Relaxed structures: Nb5MoCN5

In Nb5MoCN5, every Mo atom was replaced by Ti, V or Ru. Each began in the structure of Nb5MoCN5, and the atoms and the lattice relaxed within its symmetry.

Nb5MoCN5 (P3m1), relaxed in PBEsol:
{"group": "P3m1", "cell": {"a": 2.938, "c": 17.045}, "sites": [["C", "1a", 0, 0, 0.4994], ["Mo", "1b", "1/3", "2/3", 0.0833], ["N", "1a", 0, 0, 0.0029], ["N", "1a", 0, 0, 0.163], ["N", "1a", 0, 0, 0.3288], ["N", "1a", 0, 0, 0.6697], ["N", "1a", 0, 0, 0.836], ["Nb", "1b", "1/3", "2/3", 0.2479], ["Nb", "1b", "1/3", "2/3", 0.4164], ["Nb", "1b", "1/3", "2/3", 0.5827], ["Nb", "1b", "1/3", "2/3", 0.7511], ["Nb", "1b", "1/3", "2/3", 0.9186]]}

Nb5TiCN5 (P3m1), relaxed in PBEsol:
{"group": "P3m1", "cell": {"a": 2.942, "c": 16.92}, "sites": [["C", "1a", 0, 0, 0.4991], ["N", "1a", 0, 0, 0.0029], ["N", "1a", 0, 0, 0.1632], ["N", "1a", 0, 0, 0.3286], ["N", "1a", 0, 0, 0.6698], ["N", "1a", 0, 0, 0.8364], ["Nb", "1b", "1/3", "2/3", 0.2457], ["Nb", "1b", "1/3", "2/3", 0.4151], ["Nb", "1b", "1/3", "2/3", 0.5828], ["Nb", "1b", "1/3", "2/3", 0.7521], ["Nb", "1b", "1/3", "2/3", 0.9208], ["Ti", "1b", "1/3", "2/3", 0.0834]]}

Nb5VCN5 (P3m1), relaxed in PBEsol:
{"group": "P3m1", "cell": {"a": 2.921, "c": 16.885}, "sites": [["C", "1a", 0, 0, 0.4986], ["N", "1a", 0, 0, 0.0071], ["N", "1a", 0, 0, 0.159], ["N", "1a", 0, 0, 0.327], ["N", "1a", 0, 0, 0.6702], ["N", "1a", 0, 0, 0.838], ["Nb", "1b", "1/3", "2/3", 0.2441], ["Nb", "1b", "1/3", "2/3", 0.4144], ["Nb", "1b", "1/3", "2/3", 0.5828], ["Nb", "1b", "1/3", "2/3", 0.7529], ["Nb", "1b", "1/3", "2/3", 0.9225], ["V", "1b", "1/3", "2/3", 0.0833]]}

Nb5RuCN5 (P3m1), unstable to distortion according to a learned potential, relaxed in PBEsol:
{"group": "P3m1", "cell": {"a": 2.951, "c": 16.953}, "sites": [["C", "1a", 0, 0, 0.4993], ["N", "1a", 0, 0, 0.1701], ["N", "1a", 0, 0, 0.329], ["N", "1a", 0, 0, 0.6697], ["N", "1a", 0, 0, 0.8354], ["N", "1a", 0, 0, 0.9955], ["Nb", "1b", "1/3", "2/3", 0.2456], ["Nb", "1b", "1/3", "2/3", 0.4156], ["Nb", "1b", "1/3", "2/3", 0.5829], ["Nb", "1b", "1/3", "2/3", 0.752], ["Nb", "1b", "1/3", "2/3", 0.921], ["Ru", "1b", "1/3", "2/3", 0.084]]}
